Trigonal SnIn2GeO6 from first principles

This crystal was modelled from CdIn2GeO6 (R3; itself made from BiAlO3 by substitution) by replacing Cd by Sn.

We optimised the atoms and lattice with plane-wave PBEsol in VASP, keeping the symmetry. We then ran the hybrid HSE06@PBE (GPAW) on the result. For comparison we relaxed it with the machine-learned potential SevenNet-l3i5.

Computing times, on virtual CPUs of a shared server
Method | k-points | One run
PBEsol (VASP) | 6×6×6 | not given
MS2 (VASP) | 6×6×6 | not given
HSE06@PBE (GPAW) | 3×3×3 | 3.7 min on 2 CPUs
SevenNet-l3i5 | n/a | 1.8 s on 1 CPU
One run is the wall time to compute the 10-atom cell from scratch, at fixed geometry with those k-points, plus any analysis of its bands, orbitals and charges, which differs between methods.

The HSE06@PBE k-mesh misses a band edge, which was reached by a step of 0.11 eV along the PBEsol bands.

The crystal is trigonal (R3). Its primitive cell in POSCAR format:
SnIn2GeO6
1.0
2.7176 1.569 5.0093
-2.7176 1.569 5.0093
0 -3.1381 5.0093
O Ge Sn In
6 1 1 2
Direct
0.7734 0.4677 0.0785
0.6554 0.8852 0.3385
0.4677 0.0785 0.7734
0.3385 0.6554 0.8852
0.8852 0.3385 0.6554
0.0785 0.7734 0.4677
0.7125 0.7125 0.7125
0.2443 0.2443 0.2443
0.0293 0.0293 0.0293
0.5083 0.5083 0.5083

In has 6 O at 2.15 to 2.32 Å; Sn has 3 O at 2.23 Å; Ge has 6 O at 1.89 to 1.98 Å.

Property | Method and value
Band gap (eV) | PBEsol gives 1.34, HSE06@PBE gives 2.25
Formation energy (eV/atom) | PBEsol gives −1.526, SevenNet-l3i5 gives −1.425
Volume per atom (Å³) | PBEsol gives 12.82, SevenNet-l3i5 gives 13.25
Bulk modulus (GPa) | SevenNet-l3i5 gives 125
Harmonic-mean electron mass (m_e) | PBEsol gives 0.545

In PBEsol the gap is indirect; the valence edge is mainly O p and Sn s.

At 0 K, SevenNet-l3i5 finds no imaginary vibration in a supercell of 80 atoms.